Relaxed structures: ScRhCu4

In ScRhCu4, one Sc atom in 4 was replaced by Lu or Hf. All runs used one cell of 24 atoms, in which the atoms and the lattice relaxed.

ScRhCu4 (F-43m), relaxed in PBEsol (our DFT code):
{"group": "F-43m", "cell": {"a": 6.78}, "sites": [["Cu", "16e", 0.1245, 0.1245, 0.3755], ["Rh", "4d", 0.25, 0.25, 0.75], ["Sc", "4a", 0, 0, 0]]}

ScRhCu4 (F-43m), relaxed in WC (Quantum ESPRESSO):
{"group": "F-43m", "cell": {"a": 6.784}, "sites": [["Cu", "16e", 0.1245, 0.1245, 0.3755], ["Rh", "4d", 0.25, 0.25, 0.75], ["Sc", "4a", 0, 0, 0]]}

ScRhCu4 (F-43m), relaxed in TM (VASP):
{"group": "F-43m", "cell": {"a": 6.792}, "sites": [["Cu", "16e", 0.1243, 0.1243, 0.3757], ["Rh", "4d", 0.25, 0.25, 0.75], ["Sc", "4a", 0, 0, 0]]}

ScRhCu4 (F-43m), relaxed in r2SCAN+SOC (our DFT code):
{"group": "F-43m", "cell": {"a": 6.815}, "sites": [["Cu", "16e", 0.1245, 0.1245, 0.3755], ["Rh", "4d", 0.25, 0.25, 0.75], ["Sc", "4a", 0, 0, 0]]}

ScRhCu4 (F-43m), relaxed in HSE06 (our DFT code):
{"group": "F-43m", "cell": {"a": 6.873}, "sites": [["Cu", "16e", 0.1245, 0.1245, 0.3755], ["Rh", "4d", 0.25, 0.25, 0.75], ["Sc", "4a", 0, 0, 0]]}

Lu substituting for Sc in ScRhCu4 (F-43m), 1 in 4, relaxed in r2SCAN (our DFT code):
{"group": "P-43m", "cell": {"a": 6.839}, "sites": [["Cu", "4e", 0.3757, 0.3757, 0.3757], ["Cu", "12i", 0.1255, 0.1255, 0.3777], ["Lu", "1a", 0, 0, 0], ["Rh", "4e", 0.2527, 0.2527, 0.7473], ["Sc", "3c", 0, 0.5, 0.5]]}

Lu substituting for Sc in ScRhCu4 (F-43m), 1 in 4, relaxed in PBEsol (our DFT code):
{"group": "P-43m", "cell": {"a": 6.803}, "sites": [["Cu", "4e", 0.3757, 0.3757, 0.3757], ["Cu", "12i", 0.1255, 0.1255, 0.3777], ["Lu", "1a", 0, 0, 0], ["Rh", "4e", 0.2526, 0.2526, 0.7474], ["Sc", "3c", 0, 0.5, 0.5]]}

Lu substituting for Sc in ScRhCu4 (F-43m), 1 in 4, relaxed in TM (VASP):
{"group": "P-43m", "cell": {"a": 6.817}, "sites": [["Cu", "4e", 0.3752, 0.3752, 0.3752], ["Cu", "12i", 0.1251, 0.1251, 0.377], ["Lu", "1a", 0, 0, 0], ["Rh", "4e", 0.2525, 0.2525, 0.7475], ["Sc", "3c", 0, 0.5, 0.5]]}

Lu substituting for Sc in ScRhCu4 (F-43m), 1 in 4, relaxed in r2SCAN+SOC (our DFT code):
{"group": "P-43m", "cell": {"a": 6.838}, "sites": [["Cu", "4e", 0.3757, 0.3757, 0.3757], ["Cu", "12i", 0.1255, 0.1255, 0.3776], ["Lu", "1a", 0, 0, 0], ["Rh", "4e", 0.2526, 0.2526, 0.7474], ["Sc", "3c", 0, 0.5, 0.5]]}

Lu substituting for Sc in ScRhCu4 (F-43m), 1 in 4, relaxed in HSE06 (our DFT code):
{"group": "P-43m", "cell": {"a": 6.901}, "sites": [["Cu", "4e", 0.3757, 0.3757, 0.3757], ["Cu", "12i", 0.1258, 0.1258, 0.3782], ["Lu", "1a", 0, 0, 0], ["Rh", "4e", 0.2533, 0.2533, 0.7467], ["Sc", "3c", 0, 0.5, 0.5]]}

Hf substituting for Sc in ScRhCu4 (F-43m), 1 in 4, relaxed in r2SCAN (our DFT code):
{"group": "P-43m", "cell": {"a": 6.813}, "sites": [["Cu", "4e", 0.3758, 0.3758, 0.3758], ["Cu", "12i", 0.1247, 0.1247, 0.3757], ["Hf", "1a", 0, 0, 0], ["Rh", "4e", 0.2457, 0.2457, 0.7543], ["Sc", "3c", 0, 0.5, 0.5]]}

Hf substituting for Sc in ScRhCu4 (F-43m), 1 in 4, relaxed in PBEsol (our DFT code):
{"group": "P-43m", "cell": {"a": 6.778}, "sites": [["Cu", "4e", 0.3757, 0.3757, 0.3757], ["Cu", "12i", 0.1247, 0.1247, 0.3757], ["Hf", "1a", 0, 0, 0], ["Rh", "4e", 0.2461, 0.2461, 0.7539], ["Sc", "3c", 0, 0.5, 0.5]]}

Hf substituting for Sc in ScRhCu4 (F-43m), 1 in 4, relaxed in WC (Quantum ESPRESSO):
{"group": "P-43m", "cell": {"a": 6.782}, "sites": [["Cu", "4e", 0.3757, 0.3757, 0.3757], ["Cu", "12i", 0.1248, 0.1248, 0.3757], ["Hf", "1a", 0, 0, 0], ["Rh", "4e", 0.2462, 0.2462, 0.7538], ["Sc", "3c", 0, 0.5, 0.5]]}

Hf substituting for Sc in ScRhCu4 (F-43m), 1 in 4, relaxed in r2SCAN+SOC (our DFT code):
{"group": "P-43m", "cell": {"a": 6.812}, "sites": [["Cu", "4e", 0.3757, 0.3757, 0.3757], ["Cu", "12i", 0.1247, 0.1247, 0.3756], ["Hf", "1a", 0, 0, 0], ["Rh", "4e", 0.2456, 0.2456, 0.7544], ["Sc", "3c", 0, 0.5, 0.5]]}

Hf substituting for Sc in ScRhCu4 (F-43m), 1 in 4, relaxed in HSE06 (our DFT code):
{"group": "P-43m", "cell": {"a": 6.869}, "sites": [["Cu", "4e", 0.3759, 0.3759, 0.3759], ["Cu", "12i", 0.1249, 0.1249, 0.376], ["Hf", "1a", 0, 0, 0], ["Rh", "4e", 0.244, 0.244, 0.756], ["Sc", "3c", 0, 0.5, 0.5]]}
